Crystal record: GaB5N4As2 (Amm2)

This crystal was built from AlB5N4P2 (Amm2; itself made from BN by substitution) by replacing Al by Ga, then replacing P by As.

Structure relaxed by PBE+D3(BJ) in the program VASP.

Computing times, on virtual CPUs of a shared server
Method | k-points | One run
PBE+D3(BJ) (VASP) | 11×11×5 | 4.5 min on 2 CPUs
One run is the wall time to compute the 12-atom cell from scratch, at fixed geometry with those k-points, plus any analysis of its bands, orbitals and charges, which differs between methods.

A machine-learned potential finds that this structure, once disturbed, distorts and gains at least 267 meV per atom. The density of states is a broadened average over interpolated bands, and can be 20% or more from the value at the Fermi level itself.

data_GaB5N4As2
_symmetry_space_group_name_H-M 'Amm2'
_symmetry_Int_Tables_number 38
_cell_length_a 6.745
_cell_length_b 2.87
_cell_length_c 15.516
_cell_angle_alpha 90
_cell_angle_beta 90
_cell_angle_gamma 90
loop_
_atom_site_label
_atom_site_fract_x
_atom_site_fract_y
_atom_site_fract_z
B1 0.5 0 0.9953
B2 0 0 0.9665
B3 0.5 0 0.6905
B4 0 0 0.6817
B5 0 0 0.3227
N1 0 0 0.2263
N2 0.5 0 0.7793
N3 0 0 0.8697
N4 0.5 0 0.4599
Ga1 0.5 0 0.3444
As1 0 0 0.5471
As2 0.5 0 0.1167

Property | PBE+D3(BJ)
Formation energy (eV/atom) | −0.019
Volume per atom (Å³) | 12.51
Density of states within 0.4 eV of E_F (states/eV per atom) | 0.09

It has no band gap in PBE+D3(BJ), and the states at the Fermi level are mainly B p and As p. Local-orbital LDA in the program CP2K disagrees on the formation energy, giving −0.202 eV/atom.